Relaxed structures: Pb2Mg2SSe3

Biaxial strain was applied to Pb2Mg2SSe3 in the (110) plane. Positive strain is tensile. The atoms and the rest of the lattice relaxed, so that the only stress is the imposed one.

Pb2Mg2SSe3 (P4mm), relaxed in LDA (VASP):
{"group": "P4mm", "cell": {"a": 4.081, "c": 11.281}, "sites": [["Mg", "1a", 0, 0, 0.7515], ["Mg", "1b", 0.5, 0.5, 0.9921], ["Pb", "1a", 0, 0, 0.2479], ["Pb", "1b", 0.5, 0.5, 0.5072], ["S", "1a", 0, 0, 0.5266], ["Se", "1a", 0, 0, 0.9874], ["Se", "1b", 0.5, 0.5, 0.2262], ["Se", "1b", 0.5, 0.5, 0.7611]]}

Pb2Mg2SSe3 (P4mm), relaxed in SG4 (VASP):
{"group": "P4mm", "cell": {"a": 4.1, "c": 11.372}, "sites": [["Mg", "1a", 0, 0, 0.7514], ["Mg", "1b", 0.5, 0.5, 0.992], ["Pb", "1a", 0, 0, 0.2469], ["Pb", "1b", 0.5, 0.5, 0.508], ["S", "1a", 0, 0, 0.5275], ["Se", "1a", 0, 0, 0.9877], ["Se", "1b", 0.5, 0.5, 0.2256], ["Se", "1b", 0.5, 0.5, 0.7609]]}

Pb2Mg2SSe3 (P4mm), -1.5% biaxial strain in the (110) plane, relaxed in HSE06 (VASP):
{"group": "Cmm2", "cell": {"a": 5.777, "b": 5.893, "c": 11.324}, "sites": [["Mg", "2a", 0, 0, 0.7524], ["Mg", "2b", 0, 0.5, 0.9914], ["Pb", "2a", 0, 0, 0.2436], ["Pb", "2b", 0, 0.5, 0.5105], ["S", "2a", 0, 0, 0.5303], ["Se", "2a", 0, 0, 0.9865], ["Se", "2b", 0, 0.5, 0.2233], ["Se", "2b", 0, 0.5, 0.762]]}

Pb2Mg2SSe3 (P4mm), -1.5% biaxial strain in the (110) plane, relaxed in PBEsol (GPAW):
{"group": "Cmm2", "cell": {"a": 5.723, "b": 5.836, "c": 11.219}, "sites": [["Mg", "2a", 0, 0, 0.7513], ["Mg", "2b", 0, 0.5, 0.9924], ["Pb", "2a", 0, 0, 0.2485], ["Pb", "2b", 0, 0.5, 0.5066], ["S", "2a", 0, 0, 0.5254], ["Se", "2a", 0, 0, 0.9879], ["Se", "2b", 0, 0.5, 0.2271], ["Se", "2b", 0, 0.5, 0.7606]]}

Pb2Mg2SSe3 (P4mm), -1.5% biaxial strain in the (110) plane, relaxed in r2SCAN (VASP):
{"group": "Cmm2", "cell": {"a": 5.783, "b": 5.899, "c": 11.33}, "sites": [["Mg", "2a", 0, 0, 0.7529], ["Mg", "2b", 0, 0.5, 0.9909], ["Pb", "2a", 0, 0, 0.2457], ["Pb", "2b", 0, 0.5, 0.5091], ["S", "2a", 0, 0, 0.5304], ["Se", "2a", 0, 0, 0.9867], ["Se", "2b", 0, 0.5, 0.2228], ["Se", "2b", 0, 0.5, 0.7615]]}

Pb2Mg2SSe3 (P4mm), -1.5% biaxial strain in the (110) plane, relaxed in LDA (VASP):
{"group": "Cmm2", "cell": {"a": 5.685, "b": 5.797, "c": 11.113}, "sites": [["Mg", "2a", 0, 0, 0.7517], ["Mg", "2b", 0, 0.5, 0.9922], ["Pb", "2a", 0, 0, 0.2498], ["Pb", "2b", 0, 0.5, 0.5056], ["S", "2a", 0, 0, 0.5255], ["Se", "2a", 0, 0, 0.9877], ["Se", "2b", 0, 0.5, 0.2267], ["Se", "2b", 0, 0.5, 0.7609]]}

Pb2Mg2SSe3 (P4mm), -1.5% biaxial strain in the (110) plane, relaxed in SG4 (VASP):
{"group": "Cmm2", "cell": {"a": 5.711, "b": 5.823, "c": 11.202}, "sites": [["Mg", "2a", 0, 0, 0.7516], ["Mg", "2b", 0, 0.5, 0.9921], ["Pb", "2a", 0, 0, 0.2492], ["Pb", "2b", 0, 0.5, 0.5062], ["S", "2a", 0, 0, 0.5259], ["Se", "2a", 0, 0, 0.988], ["Se", "2b", 0, 0.5, 0.2264], ["Se", "2b", 0, 0.5, 0.7606]]}

Pb2Mg2SSe3 (P4mm), +1.5% biaxial strain in the (110) plane, relaxed in HSE06 (VASP):
{"group": "Cmm2", "cell": {"a": 5.842, "b": 5.953, "c": 11.669}, "sites": [["Mg", "2a", 0, 0, 0.2467], ["Mg", "2b", 0, 0.5, 0.0096], ["Pb", "2a", 0, 0, 0.7654], ["Pb", "2b", 0, 0.5, 0.482], ["S", "2a", 0, 0, 0.462], ["Se", "2a", 0, 0, 0.0153], ["Se", "2b", 0, 0.5, 0.2364], ["Se", "2b", 0, 0.5, 0.7825]]}

Pb2Mg2SSe3 (P4mm), +1.5% biaxial strain in the (110) plane, relaxed in PBEsol (GPAW):
{"group": "Cmm2", "cell": {"a": 5.786, "b": 5.897, "c": 11.561}, "sites": [["Mg", "2a", 0, 0, 0.2488], ["Mg", "2b", 0, 0.5, 0.008], ["Pb", "2a", 0, 0, 0.7572], ["Pb", "2b", 0, 0.5, 0.4889], ["S", "2a", 0, 0, 0.4701], ["Se", "2a", 0, 0, 0.0128], ["Se", "2b", 0, 0.5, 0.2386], ["Se", "2b", 0, 0.5, 0.7756]]}

Pb2Mg2SSe3 (P4mm), +1.5% biaxial strain in the (110) plane, relaxed in r2SCAN (VASP):
{"group": "Cmm2", "cell": {"a": 5.846, "b": 5.959, "c": 11.675}, "sites": [["Mg", "2a", 0, 0, 0.2464], ["Mg", "2b", 0, 0.5, 0.0101], ["Pb", "2a", 0, 0, 0.7621], ["Pb", "2b", 0, 0.5, 0.4844], ["S", "2a", 0, 0, 0.463], ["Se", "2a", 0, 0, 0.0146], ["Se", "2b", 0, 0.5, 0.2372], ["Se", "2b", 0, 0.5, 0.7821]]}

Pb2Mg2SSe3 (P4mm), +1.5% biaxial strain in the (110) plane, relaxed in LDA (VASP):
{"group": "Cmm2", "cell": {"a": 5.747, "b": 5.858, "c": 11.451}, "sites": [["Mg", "2a", 0, 0, 0.2485], ["Mg", "2b", 0, 0.5, 0.0082], ["Pb", "2a", 0, 0, 0.7548], ["Pb", "2b", 0, 0.5, 0.4906], ["S", "2a", 0, 0, 0.4712], ["Se", "2a", 0, 0, 0.0129], ["Se", "2b", 0, 0.5, 0.2386], ["Se", "2b", 0, 0.5, 0.7752]]}

Pb2Mg2SSe3 (P4mm), +1.5% biaxial strain in the (110) plane, relaxed in SG4 (VASP):
{"group": "Cmm2", "cell": {"a": 5.777, "b": 5.885, "c": 11.543}, "sites": [["Mg", "2a", 0, 0, 0.2486], ["Mg", "2b", 0, 0.5, 0.0083], ["Pb", "2a", 0, 0, 0.7566], ["Pb", "2b", 0, 0.5, 0.4892], ["S", "2a", 0, 0, 0.4698], ["Se", "2a", 0, 0, 0.0129], ["Se", "2b", 0, 0.5, 0.2386], ["Se", "2b", 0, 0.5, 0.7761]]}

Pb2Mg2SSe3 (P4mm), +3% biaxial strain in the (110) plane, relaxed in HSE06 (VASP):
{"group": "Cmm2", "cell": {"a": 5.826, "b": 6.041, "c": 11.842}, "sites": [["Mg", "2a", 0, 0, 0.2454], ["Mg", "2b", 0, 0.5, 0.0108], ["Pb", "2a", 0, 0, 0.7721], ["Pb", "2b", 0, 0.5, 0.4763], ["S", "2a", 0, 0, 0.4562], ["Se", "2a", 0, 0, 0.0169], ["Se", "2b", 0, 0.5, 0.2349], ["Se", "2b", 0, 0.5, 0.7875]]}

Pb2Mg2SSe3 (P4mm), +3% biaxial strain in the (110) plane, relaxed in PBEsol (GPAW):
{"group": "Cmm2", "cell": {"a": 5.767, "b": 5.984, "c": 11.732}, "sites": [["Mg", "2a", 0, 0, 0.2483], ["Mg", "2b", 0, 0.5, 0.0086], ["Pb", "2a", 0, 0, 0.7626], ["Pb", "2b", 0, 0.5, 0.4847], ["S", "2a", 0, 0, 0.4655], ["Se", "2a", 0, 0, 0.0137], ["Se", "2b", 0, 0.5, 0.2377], ["Se", "2b", 0, 0.5, 0.7789]]}

Pb2Mg2SSe3 (P4mm), +3% biaxial strain in the (110) plane, relaxed in r2SCAN (VASP):
{"group": "Cmm2", "cell": {"a": 5.827, "b": 6.047, "c": 11.848}, "sites": [["Mg", "2a", 0, 0, 0.2454], ["Mg", "2b", 0, 0.5, 0.011], ["Pb", "2a", 0, 0, 0.768], ["Pb", "2b", 0, 0.5, 0.4793], ["S", "2a", 0, 0, 0.4578], ["Se", "2a", 0, 0, 0.016], ["Se", "2b", 0, 0.5, 0.236], ["Se", "2b", 0, 0.5, 0.7865]]}

Pb2Mg2SSe3 (P4mm), +3% biaxial strain in the (110) plane, relaxed in LDA (VASP):
{"group": "Cmm2", "cell": {"a": 5.726, "b": 5.944, "c": 11.621}, "sites": [["Mg", "2a", 0, 0, 0.2483], ["Mg", "2b", 0, 0.5, 0.0086], ["Pb", "2a", 0, 0, 0.759], ["Pb", "2b", 0, 0.5, 0.4872], ["S", "2a", 0, 0, 0.4675], ["Se", "2a", 0, 0, 0.0135], ["Se", "2b", 0, 0.5, 0.238], ["Se", "2b", 0, 0.5, 0.7778]]}

Pb2Mg2SSe3 (P4mm), +3% biaxial strain in the (110) plane, relaxed in SG4 (VASP):
{"group": "Cmm2", "cell": {"a": 5.759, "b": 5.972, "c": 11.714}, "sites": [["Mg", "2a", 0, 0, 0.2482], ["Mg", "2b", 0, 0.5, 0.0087], ["Pb", "2a", 0, 0, 0.7623], ["Pb", "2b", 0, 0.5, 0.4848], ["S", "2a", 0, 0, 0.4652], ["Se", "2a", 0, 0, 0.0139], ["Se", "2b", 0, 0.5, 0.2375], ["Se", "2b", 0, 0.5, 0.7794]]}

Pb2Mg2SSe3 (P4mm), +3% biaxial strain in the (110) plane, other dimensions held, relaxed in HSE06 (VASP):
{"group": "Cmm2", "cell": {"a": 5.865, "b": 6.041, "c": 11.842}, "sites": [["Mg", "2a", 0, 0, 0.2454], ["Mg", "2b", 0, 0.5, 0.0107], ["Pb", "2a", 0, 0, 0.7729], ["Pb", "2b", 0, 0.5, 0.4756], ["S", "2a", 0, 0, 0.4559], ["Se", "2a", 0, 0, 0.0172], ["Se", "2b", 0, 0.5, 0.2346], ["Se", "2b", 0, 0.5, 0.7877]]}

Pb2Mg2SSe3 (P4mm), +3% biaxial strain in the (110) plane, other dimensions held, relaxed in PBEsol (GPAW):
{"group": "Cmm2", "cell": {"a": 5.81, "b": 5.984, "c": 11.732}, "sites": [["Mg", "2a", 0, 0, 0.2484], ["Mg", "2b", 0, 0.5, 0.0084], ["Pb", "2a", 0, 0, 0.7635], ["Pb", "2b", 0, 0.5, 0.4841], ["S", "2a", 0, 0, 0.4653], ["Se", "2a", 0, 0, 0.014], ["Se", "2b", 0, 0.5, 0.2373], ["Se", "2b", 0, 0.5, 0.7789]]}

Pb2Mg2SSe3 (P4mm), +3% biaxial strain in the (110) plane, other dimensions held, relaxed in r2SCAN (VASP):
{"group": "Cmm2", "cell": {"a": 5.871, "b": 6.047, "c": 11.848}, "sites": [["Mg", "2a", 0, 0, 0.2454], ["Mg", "2b", 0, 0.5, 0.0109], ["Pb", "2a", 0, 0, 0.769], ["Pb", "2b", 0, 0.5, 0.4786], ["S", "2a", 0, 0, 0.4575], ["Se", "2a", 0, 0, 0.0163], ["Se", "2b", 0, 0.5, 0.2357], ["Se", "2b", 0, 0.5, 0.7866]]}

Pb2Mg2SSe3 (P4mm), +3% biaxial strain in the (110) plane, other dimensions held, relaxed in LDA (VASP):
{"group": "Cmm2", "cell": {"a": 5.771, "b": 5.944, "c": 11.621}, "sites": [["Mg", "2a", 0, 0, 0.2485], ["Mg", "2b", 0, 0.5, 0.0083], ["Pb", "2a", 0, 0, 0.76], ["Pb", "2b", 0, 0.5, 0.4866], ["S", "2a", 0, 0, 0.4675], ["Se", "2a", 0, 0, 0.0138], ["Se", "2b", 0, 0.5, 0.2377], ["Se", "2b", 0, 0.5, 0.7775]]}

Pb2Mg2SSe3 (P4mm), +3% biaxial strain in the (110) plane, other dimensions held, relaxed in SG4 (VASP):
{"group": "Cmm2", "cell": {"a": 5.798, "b": 5.972, "c": 11.714}, "sites": [["Mg", "2a", 0, 0, 0.2483], ["Mg", "2b", 0, 0.5, 0.0086], ["Pb", "2a", 0, 0, 0.7633], ["Pb", "2b", 0, 0.5, 0.4841], ["S", "2a", 0, 0, 0.465], ["Se", "2a", 0, 0, 0.0142], ["Se", "2b", 0, 0.5, 0.2372], ["Se", "2b", 0, 0.5, 0.7794]]}
